Magnetic moments of Ba4Y2Co6O13 (Fmmm)

The starting structure is that of Ba4Pr2Cu6O13 (Fmmm), with Cu replaced by Co, and Pr replaced by Y.

VASP relaxed the atoms and the lattice in PBE+U, with PBE PAW potentials (O, Co, Y_sv, Ba_sv_GW), a 520 eV cutoff, Gaussian smearing of 0.05 eV, U = 3.32 eV on Co d and 4×4×4 k-points along the computed cell's own vectors. r2SCAN was run once at that geometry, with no U, from the same starting spins. The spins are collinear and spin–orbit coupling is left out, so no moment has an orbital part. An atom's moment is the part within a sphere round it, so the atoms' moments needn't add up to the cell's. In a test, such moments on V to Ni lay typically 0.2 to 0.4 μB from measured ordered moments. In a test, a search of spin orders like the one below ended with antiparallel spins for three in four known antiferromagnets, and with parallel ones for seven in eight ferromagnets.

Computing times, on virtual CPUs of a shared server
Method | k-points | Work | Runs | Total CPU time
PBE+U (VASP) | 4×4×4 | 1 cell of 25 atoms, relaxed | 7 | 16 h
r2SCAN (VASP) | 4×4×4 | 1 cell of 25 atoms, fixed geometry | 1 | 3 h
A total includes any relaxation, mostly from another method's geometry, and further runs for band edges, spin states, other properties or references, whose cells and meshes can differ.

The PBE+U formation energy is against the pure elements, each relaxed by the same method but with no U on Co. It includes the fitted corrections of Wang et al. (2021) that the Materials Project uses: −0.687 eV for each O and −1.638 eV for each Co. In a test on known compounds, such values lay typically 0.05 eV per atom from measured enthalpies, and over 0.18 in one case of ten. It doesn't show whether the crystal is stable against other compounds.

The crystal is orthorhombic (Fmmm). Its 25-atom cell in extended XYZ format, in Å:
25
Lattice="3.9263 4.0418 0 -3.9263 4.0418 0 3.9263 0 11.4647" pbc="T T T"
O 3.926 6.334 9.704
O 3.926 1.749 9.704
O 0 1.749 1.761
O 0 6.334 1.761
O 1.963 2.021 7.154
O 1.963 6.063 7.154
O 3.926 4.042 7.291
O 0 4.042 7.059
O 1.963 2.021 4.311
O 1.963 6.063 4.311
O 3.926 4.042 4.405
O 0 4.042 4.174
O 0 4.042 0
Co 3.926 6.111 7.47
Co 3.926 1.972 7.47
Co 0 1.972 3.995
Co 0 6.111 3.995
Co 0 2.143 0
Co 0 5.94 0
Y 1.963 0 5.732
Y 1.963 4.042 5.732
Ba 5.819 4.042 9.277
Ba 2.034 4.042 9.277
Ba -1.893 4.042 2.188
Ba 1.893 4.042 2.188

Spin moments in μB, in the same order of atoms:
PBE+U: −0.10 0.10 0.10 −0.10 0.00 0.00 0.00 0.00 0.00 0.00 0.00 0.00 0.00 2.59 −2.59 −2.59 2.59 2.44 −2.44 0.00 0.00 0.00 0.00 0.00 0.00
r2SCAN: −0.13 0.13 0.13 −0.13 0.00 0.00 0.00 0.00 0.00 0.00 0.00 0.00 0.00 2.50 −2.50 −2.50 2.50 2.36 −2.36 0.00 0.00 0.00 0.00 0.00 0.00

Property | Method and value
Net spin moment of the 25-atom cell | PBE+U gives 0.00 μB, r2SCAN gives 0.02 μB
Formation energy | PBE+U gives −2.343 eV/atom
Volume | PBE+U gives 14.55 Å³ per atom

In PBE+U the state given has antiparallel spins that cancel, and a gap at the computed k-points. Its spins started with sizes of 4 μB on Co. The crystal was first relaxed from a start with parallel spins, and two other patterns of signs were then tried at that geometry. The lower lay 97 meV per atom of Co below the first state, so it was relaxed in its turn and is the one given. The first had parallel spins, with a net moment of 17.93 μB for this cell. An order that wasn't tried may lie lower. The relaxation kept the symmetry of the atoms and their starting spins. Any distortions of under 0.02 Å were then averaged out.